Relaxed structures: CdIn2Se4

Biaxial strain was applied to CdIn2Se4 in the (100) plane. Positive strain is tensile. The atoms and the rest of the lattice relaxed, so that the only stress is the imposed one.

CdIn2Se4 (I-4), +1.2% biaxial strain in the (100) plane, relaxed in PBE (Quantum ESPRESSO):
{"group": "C2", "cell": {"a": 8.47, "b": 11.917, "c": 5.914, "beta": 134.26}, "sites": [["Cd", "2a", 0, 0.9985, 0], ["In", "2a", 0, 0.5013, 0], ["In", "2b", 0, 0.2498, 0.5], ["Se", "4c", 0.2301, 0.6356, 0.9652], ["Se", "4c", 0.2391, 0.8645, 0.5123]]}

CdIn2Se4 (I-4), +2.4% biaxial strain in the (100) plane, relaxed in PBE (Quantum ESPRESSO):
{"group": "C2", "cell": {"a": 8.462, "b": 12.058, "c": 5.832, "beta": 133.5}, "sites": [["Cd", "2a", 0, 0.997, 0], ["In", "2a", 0, 0.5026, 0], ["In", "2b", 0, 0.2496, 0.5], ["Se", "4c", 0.2329, 0.6348, 0.9669], ["Se", "4c", 0.2422, 0.8655, 0.516]]}

CdIn2Se4 (I-4), +3.6% biaxial strain in the (100) plane, relaxed in PBE (Quantum ESPRESSO):
{"group": "C2", "cell": {"a": 8.453, "b": 12.199, "c": 5.747, "beta": 132.72}, "sites": [["Cd", "2a", 0, 0.9955, 0], ["In", "2a", 0, 0.5039, 0], ["In", "2b", 0, 0.2495, 0.5], ["Se", "4c", 0.2356, 0.634, 0.9686], ["Se", "4c", 0.2451, 0.8665, 0.5198]]}

CdIn2Se4 (I-4), +3.6% biaxial strain in the (100) plane, other dimensions held, relaxed in PBE (Quantum ESPRESSO):
{"group": "C2", "cell": {"a": 8.631, "b": 12.199, "c": 5.995, "beta": 133.99}, "sites": [["Cd", "2a", 0, 0.9979, 0], ["In", "2a", 0, 0.5019, 0], ["In", "2b", 0, 0.2498, 0.5], ["Se", "4c", 0.2383, 0.632, 0.9811], ["Se", "4c", 0.2482, 0.8682, 0.5143]]}
